Relaxed structures: GaN

In GaN, a fraction x of the N atoms was replaced by As. Every composition used one cell of 16 atoms with 8 of these sites, and the atoms and the lattice relaxed.

GaN (P63mc), relaxed in PBEsol (VASP):
{"group": "P6_3mc", "cell": {"a": 3.181, "c": 5.184}, "sites": [["Ga", "2b", "1/3", "2/3", 0.4999], ["N", "2b", "1/3", "2/3", 0.1233]]}

Ga8AsN7 (P3m1), relaxed in PBEsol (VASP):
{"group": "P3m1", "cell": {"a": 6.569, "c": 5.353}, "sites": [["As", "1a", 0, 0, 0.3588], ["Ga", "1a", 0, 0, 0.9245], ["Ga", "1b", "1/3", "2/3", 0.5087], ["Ga", "3d", 0.0008, 0.5004, 0.0098], ["Ga", "3d", 0.3705, 0.1853, 0.5135], ["N", "1b", "1/3", "2/3", 0.8845], ["N", "3d", 0.0028, 0.5014, 0.3797], ["N", "3d", 0.3482, 0.1741, 0.8762]]}

Ga2AsN (Pmc21), relaxed in PBEsol (VASP):
{"group": "Pmc2_1", "cell": {"a": 3.575, "b": 6.231, "c": 5.859}, "sites": [["As", "2a", 0, 0.3316, 0.3746], ["Ga", "2a", 0, 0.285, 0.9637], ["Ga", "2b", 0.5, 0.1303, 0.5392], ["N", "2b", 0.5, 0.1468, 0.8761]]}

Ga8As7N (P3m1), relaxed in PBEsol (VASP):
{"group": "P3m1", "cell": {"a": 7.79, "c": 6.377}, "sites": [["As", "1b", "1/3", "2/3", 0.3641], ["As", "3d", 0.1633, 0.3267, 0.8739], ["As", "3d", 0.3507, 0.1754, 0.3794], ["Ga", "1b", "1/3", "2/3", 0.9837], ["Ga", "1c", "2/3", "1/3", 0.5697], ["Ga", "3d", 0.1661, 0.3323, 0.4921], ["Ga", "3d", 0.3794, 0.1897, 0.9922], ["N", "1c", "2/3", "1/3", 0.8839]]}

GaAs (P63mc), relaxed in PBEsol (VASP):
{"group": "P6_3mc", "cell": {"a": 3.991, "c": 6.58}, "sites": [["As", "2b", "1/3", "2/3", 0.8754], ["Ga", "2b", "1/3", "2/3", 0.5014]]}
